BaCdAl (I4/mmm)

This crystal was built from BaMgAl (I4/mmm) by replacing Mg by Cd.

r2SCAN: meta-GGA DFT, gave the structure
HSE06: hybrid DFT, relaxed for itself
PBEsol: plane-wave DFT, relaxed for itself
PET-OMAD-S: machine-learned potential, relaxed for itself

Computing times, on virtual CPUs of a shared AMD EPYC server
Method | k-points | One run
r2SCAN | 8×8×8 | 52 s on 1 CPU
PBEsol | 8×8×8 | 37 s on 1 CPU
r2SCAN+SOC | 8×8×8 | 64 s on 2 CPUs
HSE06 | 7×7×7 | 28 s on 8 CPUs
PET-OMAD-S | n/a | under 1 s on 1 CPU
One run is the wall time to compute the 6-atom cell from scratch, at fixed geometry with those k-points, plus any analysis of its bands, orbitals and charges, which differs between methods.

HSE06 tends to make a metal's bands too wide and its moments too large, so a GGA is often nearer to measurement. The density of states is a broadened average over interpolated bands, and can be 20% or more from the value at the Fermi level itself.

Formation energy (eV/atom): r2SCAN gives −0.245, HSE06 gives −0.233, PBEsol gives −0.218, PET-OMAD-S gives −0.206
Volume per atom (Å³): r2SCAN gives 31.39, HSE06 gives 32.10, PBEsol gives 29.55, PET-OMAD-S gives 29.86
Bulk modulus (GPa): HSE06 gives 17, PBEsol gives 25, PET-OMAD-S gives 27
Density of states at E_F (states/eV per atom): r2SCAN gives 0.61, HSE06 gives 0.55, PBEsol gives 0.62
Shear modulus (GPa): PBEsol gives 17, PET-OMAD-S gives 17
Debye temperature from elasticity (K): PBEsol gives 192, PET-OMAD-S gives 192

It has no band gap in r2SCAN, and the states at the Fermi level are mainly Al p and Ba d. It has none in HSE06 either.

At 0 K, r2SCAN finds no imaginary vibration at the zone centre.

The crystal is tetragonal (I4/mmm). Its primitive cell in JSON:
{"lattice_angstrom": [[-3.3023, 0.0, 3.3023], [-3.3023, 0.0, -3.3023], [0.0, -8.6358, 3.3023]], "species": ["Cd", "Cd", "Al", "Al", "Ba", "Ba"], "fractional": [[0.5, 0.0, 0.0], [0.0, 0.5, 0.0], [0.4072, 0.5928, 0.1857], [0.5928, 0.4072, 0.8143], [0.1647, 0.8353, 0.6705], [0.8353, 0.1647, 0.3295]]}